Ag2ZnSnSe2Te2 (C2)

Ag2ZnSnSe2Te2 was modelled from Ag2CdSiSe2Te2 (C2) by replacing Cd by Zn, then replacing Si by Sn.

How was it computed?
r2SCAN: meta-GGA DFT (VASP), gave the structure
HSE06: hybrid DFT (VASP), at the r2SCAN geometry
PBEsol: plane-wave DFT (GPAW), relaxed for itself

Computing times, on virtual CPUs of a shared Intel Xeon server
Method | k-points | One run
r2SCAN (VASP) | 5×5×5 | not given
r2SCAN (GPAW) | 5×5×5 | 12 min on 8 CPUs
PBEsol (GPAW) | 5×5×5 | 3.7 min on 4 CPUs
mBJ (VASP) | 5×5×5 | not given
HSE06 (VASP) | 3×3×3 | not given
HSE12 (VASP) | 3×3×3 | not given
One run is the wall time to compute the 8-atom cell from scratch, at fixed geometry with those k-points, plus any analysis of its bands, orbitals and charges, which differs between methods.

Spin-orbit coupling is left out of the properties listed below, though the crystal holds Te.

What does the calculation predict?
Method | Band gap (eV) | Formation energy (eV/atom) | Volume per atom (Å³)
r2SCAN | 0.06 | −0.332 | 29.11
HSE06 | 0.54 | n/a | n/a
PBEsol | 0.00 | −0.219 | 28.21

The r2SCAN gap is so narrow that the bands may be crossed or inverted. The hybrid HSE12 in the program VASP disagrees on the band gap, giving 0.81 eV.

What is known of its stability?
At 0 K, the machine-learned potential PET-OMat-S finds no imaginary vibration in a supercell of 64 atoms.

Where are the atoms?
The crystal is monoclinic (C2). Its primitive cell in POSCAR format:
Ag2ZnSnSe2Te2
1.0
7.0853 -3.0168 -0.0355
7.0853 3.0168 -0.0355
-2.5007 0 5.4591
Sn Se Ag Zn Te
1 2 2 1 2
Direct
0.9757 0.0243 0.5
0.8492 0.3813 0.3577
0.6187 0.1508 0.6423
0.2412 0.2575 0.2795
0.7425 0.7588 0.7205
0.5087 0.4913 0
0.3763 0.8757 0.8831
0.1243 0.6237 0.1169

Zn has 2 Se at 2.48 and 2 Te at 2.68 Å; Ag has 2 Se at 2.65 and 2 Te at 2.77 Å; Sn has 2 Se at 2.59 and 2 Te at 2.79 Å.